Relaxed structures: Ta2AlC

Films of Ta2AlC with (11-20) faces were cut to different thicknesses. Each has the bulk's composition, and bare surfaces. The in-plane lattice was held at the bulk's, and all atoms relaxed.

The (11-20) surface of Ta2AlC (P63/mmc), 4.6 Å film, relaxed in r2SCAN:
24
Lattice="13.929 0 0 0 5.3276 0 0 0 16.0677" pbc="T T F"
C 0 2.664 6.51
C 6.965 2.664 6.51
Al 10.447 0.664 6.618
Ta 1.111 0.939 6.557
Ta 5.853 0.939 6.557
Ta 8.076 4.389 6.557
Ta 12.818 4.389 6.557
Al 3.482 4.663 6.618
C 0 0 8.034
C 6.965 0 8.034
Al 3.482 1.802 8.034
Ta 8.228 1.759 8.034
Ta 12.666 1.759 8.034
Al 10.447 3.526 8.034
Ta 1.263 3.568 8.034
Ta 5.701 3.568 8.034
Al 10.447 0.664 9.45
Ta 1.111 0.939 9.51
Ta 5.853 0.939 9.51
Ta 8.076 4.389 9.51
Ta 12.818 4.389 9.51
Al 3.482 4.663 9.45
C 0 2.664 9.558
C 6.965 2.664 9.558

The (11-20) surface of Ta2AlC (P63/mmc), 4.6 Å film, relaxed in PBEsol:
24
Lattice="13.8534 0 0 0 5.3133 0 0 0 16.0677" pbc="T T F"
C 0 2.657 6.517
C 6.927 2.657 6.517
Al 10.39 0.692 6.607
Ta 1.115 0.936 6.572
Ta 5.812 0.936 6.572
Ta 8.042 4.377 6.572
Ta 12.738 4.377 6.572
Al 3.463 4.621 6.607
C 0 0 8.034
C 6.927 0 8.034
Al 3.463 1.787 8.034
Ta 8.182 1.754 8.034
Ta 12.598 1.754 8.034
Al 10.39 3.527 8.034
Ta 1.255 3.559 8.034
Ta 5.671 3.559 8.034
Al 10.39 0.692 9.46
Ta 1.115 0.936 9.496
Ta 5.812 0.936 9.496
Ta 8.042 4.377 9.496
Ta 12.738 4.377 9.496
Al 3.463 4.621 9.46
C 0 2.657 9.55
C 6.927 2.657 9.55

The (11-20) surface of Ta2AlC (P63/mmc), 6.1 Å film, relaxed in r2SCAN:
32
Lattice="13.929 0 0 0 5.3276 0 0 0 17.6016" pbc="T T F"
Ta 1.08 0.926 6.509
Ta 5.884 0.926 6.509
C 0 2.664 6.519
C 6.965 2.664 6.519
Ta 8.045 4.401 6.509
Ta 12.849 4.401 6.509
Al 10.447 0.615 6.885
Al 3.482 4.713 6.885
Al 3.482 1.907 7.816
Al 10.447 3.421 7.816
C 0 0 8.047
C 6.965 0 8.047
Ta 8.205 1.765 8.049
Ta 12.689 1.765 8.049
Ta 1.24 3.563 8.049
Ta 5.724 3.563 8.049
Ta 1.24 0.899 9.553
Ta 5.724 0.899 9.553
C 0 2.664 9.555
C 6.965 2.664 9.555
Ta 8.205 4.429 9.553
Ta 12.689 4.429 9.553
Al 10.447 0.757 9.785
Al 3.482 4.571 9.785
Al 3.482 2.049 10.717
Al 10.447 3.278 10.717
C 0 0 11.082
C 6.965 0 11.082
Ta 8.045 1.737 11.093
Ta 12.849 1.737 11.093
Ta 1.08 3.59 11.093
Ta 5.884 3.59 11.093

The (11-20) surface of Ta2AlC (P63/mmc), 6.1 Å film, relaxed in PBEsol:
32
Lattice="13.8534 0 0 0 5.3133 0 0 0 17.6016" pbc="T T F"
Ta 1.102 0.933 6.538
Ta 5.824 0.933 6.538
C 0 2.657 6.51
C 6.927 2.657 6.51
Ta 8.029 4.38 6.538
Ta 12.751 4.38 6.538
Al 10.39 0.658 6.802
Al 3.463 4.655 6.802
Al 3.463 1.858 7.849
Al 10.39 3.455 7.849
Ta 8.156 1.76 8.037
Ta 12.625 1.76 8.037
Ta 1.229 3.553 8.037
Ta 5.698 3.553 8.037
C 0 0 8.052
C 6.927 0 8.052
C 0 2.657 9.55
C 6.927 2.657 9.55
Ta 1.229 0.897 9.565
Ta 5.698 0.897 9.565
Ta 8.156 4.417 9.565
Ta 12.625 4.417 9.565
Al 10.39 0.799 9.753
Al 3.463 4.515 9.753
Al 3.463 1.998 10.799
Al 10.39 3.315 10.799
C 0 0 11.092
C 6.927 0 11.092
Ta 8.029 1.723 11.064
Ta 12.751 1.723 11.064
Ta 1.102 3.59 11.064
Ta 5.824 3.59 11.064

The (11-20) surface of Ta2AlC (P63/mmc), 7.7 Å film, relaxed in r2SCAN:
40
Lattice="13.929 0 0 0 5.3276 0 0 0 19.1354" pbc="T T F"
Ta 1.116 0.929 6.523
Ta 5.849 0.929 6.523
C 0 2.664 6.493
C 6.965 2.664 6.493
Ta 8.08 4.399 6.523
Ta 12.813 4.399 6.523
Al 10.447 0.676 6.702
Al 3.482 4.651 6.702
C 0 0 8.041
C 6.965 0 8.041
Al 3.482 1.827 7.959
Ta 8.208 1.759 7.99
Ta 12.685 1.759 7.99
Al 10.447 3.501 7.959
Ta 1.244 3.569 7.99
Ta 5.721 3.569 7.99
Ta 1.239 0.895 9.568
Ta 5.725 0.895 9.568
Al 10.447 0.937 9.568
C 0 2.664 9.568
C 6.965 2.664 9.568
Al 3.482 4.391 9.568
Ta 8.204 4.433 9.568
Ta 12.69 4.433 9.568
C 0 0 11.094
C 6.965 0 11.094
Ta 8.208 1.759 11.145
Ta 12.685 1.759 11.145
Ta 1.244 3.569 11.145
Ta 5.721 3.569 11.145
Al 3.482 1.827 11.176
Al 10.447 3.501 11.176
Al 10.447 0.676 12.434
Al 3.482 4.651 12.434
Ta 1.116 0.929 12.612
Ta 5.849 0.929 12.612
C 0 2.664 12.642
C 6.965 2.664 12.642
Ta 8.08 4.399 12.612
Ta 12.813 4.399 12.612

The (11-20) surface of Ta2AlC (P63/mmc), 7.7 Å film, relaxed in PBEsol:
40
Lattice="13.8534 0 0 0 5.3133 0 0 0 19.1354" pbc="T T F"
C 0 2.657 6.48
C 6.927 2.657 6.48
Ta 1.191 0.979 6.591
Ta 5.736 0.979 6.591
Ta 8.118 4.335 6.591
Ta 12.662 4.335 6.591
Al 10.39 0.736 6.663
Al 3.463 4.578 6.663
C 0 0 8.011
C 6.927 0 8.011
Al 3.463 1.799 7.982
Ta 8.16 1.756 7.995
Ta 12.62 1.756 7.995
Al 10.39 3.514 7.982
Ta 1.234 3.557 7.995
Ta 5.693 3.557 7.995
Ta 1.214 0.89 9.568
Ta 5.713 0.89 9.568
Al 10.39 0.897 9.568
C 0 2.657 9.568
C 6.927 2.657 9.568
Al 3.463 4.416 9.568
Ta 8.141 4.423 9.568
Ta 12.64 4.423 9.568
C 0 0 11.124
C 6.927 0 11.124
Ta 8.16 1.756 11.141
Ta 12.62 1.756 11.141
Ta 1.234 3.557 11.141
Ta 5.693 3.557 11.141
Al 3.463 1.799 11.153
Al 10.39 3.514 11.153
Al 10.39 0.736 12.472
Ta 1.191 0.979 12.544
Ta 5.736 0.979 12.544
Ta 8.118 4.335 12.544
Ta 12.662 4.335 12.544
Al 3.463 4.578 12.472
C 0 2.657 12.656
C 6.927 2.657 12.656
